Hf2TiO6 (P42/mnm)

The starting structure is a calculated one from the Alexandria database (agm003484779).

We optimised the atoms and lattice with plane-wave HSE06 in our DFT code, keeping the symmetry. For comparison we relaxed it with r2SCAN (our DFT code) and the machine-learned potential MACE-MPA-0.

Computing times, on virtual CPUs of a shared AMD EPYC server
Method | k-points | One run
HSE06 (our DFT code) | 4×4×2 | 75 s on 2 CPUs
HSE06 (VASP) | 3×3×2 | not given
r2SCAN (our DFT code) | 4×4×2 | 29 s on 1 CPU
r2SCAN+D3(BJ) (our DFT code) | 4×4×2 | 18 s on 1 CPU
HLE17 (VASP) | 4×4×2 | not given
HISS (our DFT code) | 2×2×1 | 28 s on 1 CPU
G0W0@r2SCAN (VASP) | 4×4×2 | not given
MACE-MPA-0 | n/a | under 1 s on 1 CPU
One run is the wall time to compute the 18-atom cell from scratch, at fixed geometry with those k-points, plus any analysis of its bands, orbitals and charges, which differs between methods. Semilocal runs correct the energies, forces and stresses of HSE06 (VASP) for a coarse k-mesh, and a single run's time leaves them out.

The crystal is tetragonal (P42/mnm). Its primitive cell in extended XYZ format, in Å:
18
Lattice="4.7508 0 0 0 4.7508 0 0 0 9.3972" pbc="T T T"
O 1.404 1.404 0
O 3.347 3.347 0
O 0.972 3.779 4.699
O 3.779 0.972 4.699
O 1.471 1.471 3.211
O 3.279 3.279 6.186
O 0.904 3.847 7.909
O 3.847 0.904 1.488
O 3.279 3.279 3.211
O 1.471 1.471 6.186
O 3.847 0.904 7.909
O 0.904 3.847 1.488
Ti 0 0 0
Ti 2.375 2.375 4.699
Hf 0 0 3.129
Hf 0 0 6.269
Hf 2.375 2.375 7.827
Hf 2.375 2.375 1.57

Hf has 6 O at 2.08 to 2.09 Å; Ti has 6 O at 1.96 to 1.99 Å.

Band gap (eV): HSE06 gives 4.35, r2SCAN gives 3.07
Formation energy (eV/atom): HSE06 gives −3.448, r2SCAN gives −3.595, MACE-MPA-0 gives −3.513
Volume per atom (Å³): HSE06 gives 11.78, r2SCAN gives 11.81, MACE-MPA-0 gives 12.02
Bulk modulus (GPa): MACE-MPA-0 gives 206
Harmonic-mean hole mass (m_e): r2SCAN gives 2.15
Shear modulus (GPa): MACE-MPA-0 gives 99

In HSE06 the gap is indirect; the valence edge is mainly O p.

At 0 K, PBEsol in our DFT code finds no imaginary vibration at the zone centre.